Relaxed structures: InBAlAs3

One point defect at a time was put into InBAlAs3: Al-on-In antisite; Al interstitial. The perfect cell has 30 atoms. Its lattice was held, and the atoms relaxed.

A neutral Al-on-In antisite in InBAlAs3 (Imm2), 30-atom cell, relaxed in PBEsol:
30
Lattice="3.846 7.6391 0 7.692 -3.8196 0 -1.923 5.7294 -8.5936" pbc="T T T"
B 5.747 1.919 -8.543
B 1.923 5.729 -8.533
B 5.791 5.721 -8.543
B 5.775 9.54 -8.545
B 1.917 9.557 -8.545
As -0.006 5.723 -7.425
As 3.852 5.736 -7.425
As 7.71 5.714 -7.411
As 3.846 9.549 -7.42
As 7.674 9.565 -7.411
Al 0.033 3.825 -5.887
Al 3.824 3.842 -5.88
Al 7.714 3.797 -5.88
Al 3.813 7.634 -5.887
Al 7.692 7.639 -5.917
As 5.773 -0.032 -4.473
As 5.769 3.82 -4.46
As 5.765 7.671 -4.473
As 1.926 3.943 -4.359
As 1.92 7.516 -4.359
In 5.808 1.89 -2.757
In 5.73 5.75 -2.757
In 1.939 1.937 -2.748
Al 1.923 5.729 -2.713
In 9.599 5.702 -2.748
As 7.779 1.9 -1.088
As 3.759 5.739 -1.088
As 7.692 -1.91 -1.04
As 3.873 1.907 -1.038
As 7.665 5.732 -1.038

A neutral Al interstitial in InBAlAs3 (Imm2), 30-atom cell, spin-polarized, relaxed in PBEsol:
31
Lattice="3.846 7.6391 0 7.692 -3.8196 0 -1.923 5.7294 -8.5936" pbc="T T T"
B 1.834 5.35 -8.552
B 5.744 2.182 -8.48
B 5.721 5.812 -8.544
B 5.724 9.407 -8.493
B 1.882 10.188 -8.472
As 3.722 5.705 -7.491
As 7.687 5.9 -7.464
As 0.024 5.77 -7.423
As 3.803 9.633 -7.427
As 7.657 9.601 -7.387
Al 7.812 3.941 -6.036
Al 3.655 7.642 -6.039
Al 0.099 3.872 -5.895
Al 3.824 3.875 -5.907
Al 7.679 7.718 -5.867
As 5.608 7.604 -4.655
As 5.85 3.963 -4.641
As 5.838 -0.048 -4.54
As 1.887 7.731 -4.421
As 1.994 3.896 -4.338
In 5.904 1.985 -2.998
In 1.715 1.799 -2.879
In 5.732 5.783 -2.783
In 9.547 5.827 -2.674
In 1.894 5.851 -2.676
As 3.809 0.697 -1.705
Al 4 3.044 -1.34
As 7.68 -1.742 -0.984
As 7.603 1.896 -1.016
As 7.612 5.411 -1.006
As 3.845 6.188 -1.014
